Relaxed structures: Ru2Si

In Ru2Si, one Ru atom in 16 (site 2 of 2) was replaced by Pd, Cd or Pb. All runs used one cell of 24 atoms, in which the atoms and the lattice relaxed.

Ru2Si (Pnma), relaxed in r2SCAN+rVV10:
{"group": "Pnma", "cell": {"a": 5.245, "b": 3.997, "c": 7.381}, "sites": [["Ru", "4c", 0.015, 0.25, 0.2129], ["Ru", "4c", 0.1675, 0.25, 0.565], ["Si", "4c", 0.1993, 0.25, 0.902]]}

Ru2Si (Pnma), relaxed in HSE12s:
{"group": "Pnma", "cell": {"a": 5.219, "b": 3.981, "c": 7.306}, "sites": [["Ru", "4c", 0.0121, 0.25, 0.2134], ["Ru", "4c", 0.1665, 0.25, 0.5664], ["Si", "4c", 0.1991, 0.25, 0.905]]}

Pd substituting for Ru (site 2 of 2) in Ru2Si (Pnma), 1 in 16, relaxed in r2SCAN:
24
Lattice="-5.2998 3.9896 0.0148 5.2998 3.9896 -0.0148 0.0213 -3.9896 -7.4023" pbc="T T T"
Pd -1.765 0.997 -6.882
Ru 3.592 0.997 -6.937
Si -4.274 0.997 -6.67
Si 1.172 0.997 -6.656
Ru -0.063 -0.974 -5.843
Ru -0.063 2.969 -5.843
Ru -2.729 3.02 -5.254
Ru 2.57 2.964 -5.269
Si -1.599 0.997 -4.395
Si 3.725 0.997 -4.437
Ru 0.891 0.997 -4.165
Ru 0.876 4.987 -4.183
Ru -0.868 -0.998 -3.224
Ru -0.868 2.993 -3.224
Si -3.716 2.979 -2.957
Si 1.584 3.005 -2.972
Ru 2.726 0.997 -2.168
Ru -2.563 0.997 -2.112
Ru 0.089 0.997 -1.594
Ru 0.09 4.987 -1.551
Si -1.063 2.981 -0.755
Si 4.237 3.003 -0.77
Ru -3.514 3.004 -0.478
Ru 1.786 2.981 -0.492

Pd substituting for Ru (site 2 of 2) in Ru2Si (Pnma), 1 in 16, relaxed in PBEsol:
24
Lattice="-5.265 3.9776 0.0117 5.265 3.9776 -0.0117 0.0167 -3.9776 -7.399" pbc="T T T"
Pd -1.751 0.994 -6.886
Ru 3.559 0.994 -6.938
Si -4.251 0.994 -6.663
Si 1.135 0.994 -6.649
Ru -0.074 -0.979 -5.829
Ru -0.074 2.967 -5.829
Ru -2.721 3.011 -5.261
Ru 2.544 2.955 -5.273
Si -1.6 0.994 -4.408
Si 3.693 0.994 -4.441
Ru 0.885 0.994 -4.16
Ru 0.878 4.972 -4.175
Ru -0.869 -0.994 -3.227
Ru -0.869 2.983 -3.227
Si -3.68 2.972 -2.952
Si 1.585 2.994 -2.963
Ru 2.716 0.994 -2.158
Ru -2.538 0.994 -2.107
Ru 0.094 0.994 -1.596
Ru 0.095 4.972 -1.566
Si -1.045 2.976 -0.755
Si 4.22 2.99 -0.767
Ru -3.498 2.992 -0.473
Ru 1.767 2.975 -0.485

Pd substituting for Ru (site 2 of 2) in Ru2Si (Pnma), 1 in 16, relaxed in r2SCAN+rVV10:
24
Lattice="-5.2818 3.9818 0.014 5.2818 3.9818 -0.014 0.0201 -3.9818 -7.3895" pbc="T T T"
Pd -1.757 0.995 -6.872
Ru 3.578 0.995 -6.925
Si -4.261 0.995 -6.658
Si 1.16 0.995 -6.645
Ru -0.066 -0.973 -5.829
Ru -0.066 2.964 -5.829
Ru 2.559 2.96 -5.263
Ru -2.723 3.013 -5.249
Si -1.598 0.995 -4.391
Si 3.707 0.995 -4.43
Ru 0.889 0.995 -4.157
Ru 0.874 4.977 -4.175
Ru -0.868 -0.996 -3.219
Ru -0.868 2.987 -3.219
Si -3.699 2.974 -2.952
Si 1.583 2.999 -2.966
Ru 2.72 0.995 -2.159
Ru -2.552 0.995 -2.106
Ru 0.091 0.995 -1.593
Ru 0.092 4.977 -1.553
Si -1.054 2.976 -0.753
Si 4.227 2.997 -0.767
Ru -3.503 2.998 -0.476
Ru 1.778 2.975 -0.49

Pd substituting for Ru (site 2 of 2) in Ru2Si (Pnma), 1 in 16, relaxed in HSE06:
24
Lattice="-5.2694 3.9772 0.0213 5.2694 3.9772 -0.0213 0.0303 -3.9772 -7.3509" pbc="T T T"
Ru 3.585 0.994 -6.886
Pd -1.739 0.994 -6.828
Si -4.256 0.994 -6.632
Si 1.177 0.994 -6.632
Ru -0.046 -0.962 -5.797
Ru -0.046 2.951 -5.797
Ru -2.706 3.012 -5.222
Ru 2.564 2.954 -5.244
Si 3.695 0.994 -4.39
Si -1.602 0.994 -4.342
Ru 0.87 4.972 -4.159
Ru 0.889 0.994 -4.138
Ru -0.86 -0.993 -3.197
Ru -0.86 2.981 -3.197
Si 1.583 2.998 -2.969
Si -3.686 2.968 -2.948
Ru -2.553 0.994 -2.084
Ru 2.705 0.994 -2.147
Ru 0.086 0.994 -1.595
Ru 0.087 4.972 -1.547
Si 4.225 3.004 -0.758
Si -1.045 2.962 -0.736
Ru -3.487 3 -0.472
Ru 1.783 2.966 -0.493

Pd substituting for Ru (site 2 of 2) in Ru2Si (Pnma), 1 in 16, relaxed in HSE12s:
24
Lattice="-5.254 3.966 0.0222 5.254 3.966 -0.0222 0.0315 -3.966 -7.3203" pbc="T T T"
Ru 3.58 0.992 -6.854
Pd -1.732 0.991 -6.799
Si -4.248 0.991 -6.605
Si 1.181 0.991 -6.608
Ru -0.047 -0.956 -5.774
Ru -0.047 2.939 -5.774
Ru 2.556 2.947 -5.222
Ru -2.698 3.002 -5.2
Si 3.681 0.991 -4.368
Si -1.594 0.992 -4.315
Ru 0.89 0.991 -4.126
Ru 0.865 4.957 -4.147
Ru -0.855 -0.991 -3.18
Ru -0.855 2.974 -3.18
Si 1.579 2.989 -2.961
Si -3.675 2.96 -2.939
Ru -2.546 0.991 -2.076
Ru 2.7 0.991 -2.136
Ru 0.088 0.992 -1.59
Ru 0.087 4.957 -1.536
Si 4.212 3 -0.756
Si -1.042 2.949 -0.733
Ru -3.478 2.993 -0.471
Ru 1.776 2.956 -0.493

Cd substituting for Ru (site 2 of 2) in Ru2Si (Pnma), 1 in 16, relaxed in r2SCAN:
24
Lattice="-5.3385 3.9876 0.0429 5.3385 3.9876 -0.0429 0.0615 -3.9876 -7.4685" pbc="T T T"
Ru 3.694 0.997 -7.02
Cd -1.777 0.997 -6.909
Si -4.444 0.997 -6.733
Si 1.298 0.997 -6.691
Ru -0.025 -0.954 -5.914
Ru -0.025 2.948 -5.914
Ru 2.626 2.941 -5.298
Ru -2.713 3.041 -5.255
Si 3.827 0.997 -4.509
Si -1.648 0.997 -4.287
Ru 0.879 0.997 -4.218
Ru 0.938 4.985 -4.22
Ru -0.822 -1.009 -3.256
Ru -0.822 3.003 -3.256
Si 1.615 3.003 -2.991
Si -3.723 2.978 -2.948
Ru 2.775 0.997 -2.256
Ru -2.569 0.997 -2.074
Ru 0.135 0.997 -1.664
Ru 0.089 4.985 -1.521
Si 4.259 3.071 -0.891
Si -1.079 2.911 -0.848
Ru -3.545 3.013 -0.453
Ru 1.794 2.968 -0.496

Cd substituting for Ru (site 2 of 2) in Ru2Si (Pnma), 1 in 16, relaxed in PBEsol:
24
Lattice="-5.2991 3.9768 0.0415 5.2991 3.9768 -0.0415 0.0592 -3.9768 -7.4608" pbc="T T T"
Ru 3.656 0.994 -7.014
Cd -1.753 0.994 -6.911
Si -4.402 0.994 -6.716
Si 1.262 0.994 -6.682
Ru -0.035 -0.961 -5.893
Ru -0.035 2.949 -5.893
Ru 2.597 2.939 -5.304
Ru -2.702 3.026 -5.263
Si 3.776 0.994 -4.506
Si -1.641 0.994 -4.3
Ru 0.879 0.994 -4.211
Ru 0.931 4.971 -4.209
Ru -0.823 -1.006 -3.259
Ru -0.823 2.994 -3.259
Si 1.619 2.993 -2.985
Si -3.68 2.972 -2.943
Ru 2.763 0.994 -2.236
Ru -2.543 0.994 -2.071
Ru 0.139 0.994 -1.662
Ru 0.096 4.971 -1.544
Si 4.242 3.056 -0.885
Si -1.057 2.909 -0.844
Ru 1.77 2.964 -0.491
Ru -3.529 3.001 -0.45

Cd substituting for Ru (site 2 of 2) in Ru2Si (Pnma), 1 in 16, relaxed in r2SCAN+rVV10:
24
Lattice="-5.3188 3.9808 0.0423 5.3188 3.9808 -0.0423 0.0605 -3.9808 -7.4519" pbc="T T T"
Ru 3.678 0.995 -7.003
Cd -1.767 0.995 -6.897
Si -4.424 0.995 -6.716
Si 1.286 0.995 -6.678
Ru -0.029 -0.953 -5.896
Ru -0.029 2.943 -5.896
Ru 2.613 2.939 -5.292
Ru -2.706 3.033 -5.249
Si 3.803 0.995 -4.498
Si -1.645 0.995 -4.283
Ru 0.88 0.995 -4.207
Ru 0.932 4.976 -4.211
Ru -0.822 -1.007 -3.249
Ru -0.822 2.997 -3.249
Si 1.615 2.999 -2.986
Si -3.704 2.972 -2.943
Ru 2.767 0.995 -2.244
Ru -2.558 0.995 -2.068
Ru 0.135 0.995 -1.661
Ru 0.09 4.976 -1.523
Si 4.25 3.064 -0.884
Si -1.069 2.907 -0.842
Ru -3.533 3.008 -0.453
Ru 1.785 2.963 -0.496

Cd substituting for Ru (site 2 of 2) in Ru2Si (Pnma), 1 in 16, relaxed in HSE06:
24
Lattice="-5.3083 3.9735 0.0452 5.3083 3.9735 -0.0452 0.0646 -3.9735 -7.4241" pbc="T T T"
Ru 3.69 0.993 -6.977
Cd -1.763 0.993 -6.868
Si 0.88 -2.98 -6.738
Si 1.303 0.993 -6.667
Ru -0.018 -0.939 -5.872
Ru -0.019 2.926 -5.872
Ru 2.609 2.926 -5.276
Ru -2.699 3.034 -5.23
Si 3.797 0.993 -4.474
Si -1.66 0.993 -4.246
Ru 0.878 0.993 -4.185
Ru 0.93 4.967 -4.184
Ru -0.826 -1.001 -3.239
Ru -0.826 2.987 -3.239
Si 1.611 2.998 -2.981
Si -3.697 2.962 -2.935
Ru 2.752 0.993 -2.243
Ru -2.554 0.993 -2.049
Ru 0.139 0.993 -1.669
Ru 0.091 4.967 -1.526
Si 4.253 3.072 -0.883
Si -1.055 2.888 -0.838
Ru 1.789 2.954 -0.494
Ru -3.519 3.006 -0.449

Cd substituting for Ru (site 2 of 2) in Ru2Si (Pnma), 1 in 16, relaxed in HSE12s:
24
Lattice="-5.2934 3.9609 0.0452 5.2934 3.9609 -0.0452 0.0648 -3.9609 -7.3966" pbc="T T T"
Ru 3.683 0.99 -6.952
Cd -1.762 0.99 -6.841
Si 0.871 -2.971 -6.713
Si 1.307 0.99 -6.642
Ru -0.019 -0.932 -5.852
Ru -0.019 2.912 -5.852
Ru 2.6 2.915 -5.257
Ru -2.694 3.027 -5.212
Si 3.79 0.99 -4.457
Si -1.65 0.99 -4.223
Ru 0.88 0.99 -4.169
Ru 0.928 4.951 -4.174
Ru -0.826 -0.999 -3.226
Ru -0.826 2.98 -3.226
Si 1.603 2.989 -2.973
Si -3.69 2.953 -2.927
Ru 2.745 0.99 -2.233
Ru -2.546 0.99 -2.041
Ru 0.14 0.99 -1.663
Ru 0.092 4.951 -1.515
Si 4.243 3.068 -0.879
Si -1.05 2.874 -0.834
Ru 1.783 2.945 -0.494
Ru -3.511 2.996 -0.449

Pb substituting for Ru (site 2 of 2) in Ru2Si (Pnma), 1 in 16, relaxed in r2SCAN:
24
Lattice="-5.3647 3.9862 0.0535 5.3647 3.9862 -0.0535 0.0768 -3.9862 -7.549" pbc="T T T"
Ru 3.732 0.997 -7.113
Pb -1.803 0.997 -6.959
Si 0.799 -2.99 -6.876
Si 1.348 0.997 -6.748
Ru -0.002 -0.955 -5.97
Ru -0.002 2.948 -5.97
Ru 2.652 2.908 -5.336
Ru -2.713 3.071 -5.282
Si 3.918 0.997 -4.578
Ru 0.854 0.997 -4.28
Ru 0.997 4.983 -4.253
Si -1.707 0.997 -4.222
Ru -0.801 -1.014 -3.296
Ru -0.801 3.007 -3.296
Si -3.733 2.983 -2.964
Si 1.632 2.996 -3.017
Ru 2.801 0.997 -2.328
Ru -2.579 0.997 -2.053
Ru 0.172 0.997 -1.715
Ru 0.084 4.983 -1.55
Si 4.294 3.116 -0.968
Si -1.07 2.863 -0.915
Ru -3.574 3.008 -0.45
Ru 1.79 2.972 -0.504

Pb substituting for Ru (site 2 of 2) in Ru2Si (Pnma), 1 in 16, relaxed in PBEsol:
24
Lattice="-5.3259 3.9806 0.0554 5.3259 3.9806 -0.0554 0.0791 -3.9806 -7.5327" pbc="T T T"
Ru 3.698 0.995 -7.097
Pb -1.774 0.995 -6.951
Si 0.807 -2.985 -6.849
Si 1.318 0.995 -6.736
Ru -0.009 -0.961 -5.944
Ru -0.009 2.951 -5.944
Ru 2.628 2.913 -5.337
Ru -2.698 3.058 -5.282
Si 3.864 0.995 -4.568
Ru 0.856 0.995 -4.271
Si -1.694 0.995 -4.223
Ru 0.987 4.976 -4.245
Ru -0.797 -1.014 -3.294
Ru -0.797 3.004 -3.294
Si -3.688 2.98 -2.956
Si 1.638 2.99 -3.011
Ru 2.79 0.995 -2.305
Ru -2.558 0.995 -2.045
Ru 0.177 0.995 -1.713
Ru 0.09 4.976 -1.569
Si 4.283 3.109 -0.961
Si -1.043 2.862 -0.906
Ru 1.766 2.972 -0.501
Ru -3.56 2.999 -0.446

Pb substituting for Ru (site 2 of 2) in Ru2Si (Pnma), 1 in 16, relaxed in r2SCAN+rVV10:
24
Lattice="-5.3438 3.9804 0.0554 5.3438 3.9804 -0.0554 0.0794 -3.9804 -7.5303" pbc="T T T"
Ru 3.717 0.995 -7.096
Si 0.803 -2.985 -6.854
Pb -1.789 0.995 -6.946
Si 1.338 0.995 -6.734
Ru -0.005 -0.953 -5.952
Ru -0.005 2.944 -5.952
Ru 2.641 2.908 -5.33
Ru -2.703 3.062 -5.274
Si 3.892 0.995 -4.566
Ru 0.857 0.995 -4.268
Si -1.7 0.995 -4.216
Ru 0.99 4.975 -4.245
Ru -0.799 -1.012 -3.288
Ru -0.799 3.003 -3.288
Si -3.709 2.978 -2.957
Si 1.635 2.993 -3.013
Ru 2.794 0.995 -2.314
Ru -2.567 0.995 -2.047
Ru 0.174 0.995 -1.711
Ru 0.087 4.975 -1.553
Si 4.286 3.111 -0.962
Si -1.057 2.86 -0.907
Ru 1.78 2.968 -0.502
Ru -3.564 3.003 -0.447

Pb substituting for Ru (site 2 of 2) in Ru2Si (Pnma), 1 in 16, relaxed in HSE06:
24
Lattice="-5.3347 3.9628 0.0583 5.3347 3.9628 -0.0583 0.0835 -3.9628 -7.5105" pbc="T T T"
Ru 3.726 0.991 -7.085
Pb -1.788 0.991 -6.928
Si 0.791 -2.972 -6.829
Si 1.357 0.991 -6.716
Ru -0.001 -0.931 -5.931
Ru -0.001 2.913 -5.931
Ru 2.636 2.899 -5.327
Ru -2.699 3.045 -5.269
Si 3.875 0.991 -4.548
Si -1.695 0.991 -4.196
Ru 0.875 0.991 -4.235
Ru 0.979 4.953 -4.215
Ru -0.802 -1.006 -3.284
Ru -0.802 2.988 -3.284
Si -3.698 2.962 -2.954
Si 1.637 2.982 -3.013
Ru 2.786 0.991 -2.294
Ru -2.555 0.991 -2.042
Ru 0.179 0.991 -1.71
Ru 0.097 4.953 -1.574
Si 4.28 3.106 -0.971
Si -1.055 2.838 -0.913
Ru 1.775 2.952 -0.497
Ru -3.559 2.992 -0.439

Pb substituting for Ru (site 2 of 2) in Ru2Si (Pnma), 1 in 16, relaxed in HSE12s:
24
Lattice="-5.3179 3.9517 0.0583 5.3179 3.9517 -0.0583 0.0835 -3.9517 -7.4783" pbc="T T T"
Ru 3.718 0.988 -7.053
Pb -1.786 0.988 -6.901
Si 0.788 -2.964 -6.796
Si 1.359 0.988 -6.687
Ru -0.004 -0.924 -5.908
Ru -0.004 2.9 -5.908
Ru 2.627 2.892 -5.308
Ru -2.691 3.035 -5.249
Si 3.861 0.988 -4.527
Si -1.678 0.988 -4.174
Ru 0.88 0.988 -4.216
Ru 0.974 4.94 -4.207
Ru -0.805 -1.006 -3.266
Ru -0.805 2.982 -3.266
Si 1.629 2.975 -3.006
Si -3.689 2.953 -2.948
Ru 2.777 0.988 -2.28
Ru -2.548 0.988 -2.035
Ru 0.18 0.988 -1.702
Ru 0.095 4.94 -1.555
Si 4.27 3.104 -0.964
Si -1.048 2.824 -0.906
Ru 1.769 2.943 -0.496
Ru -3.549 2.985 -0.438
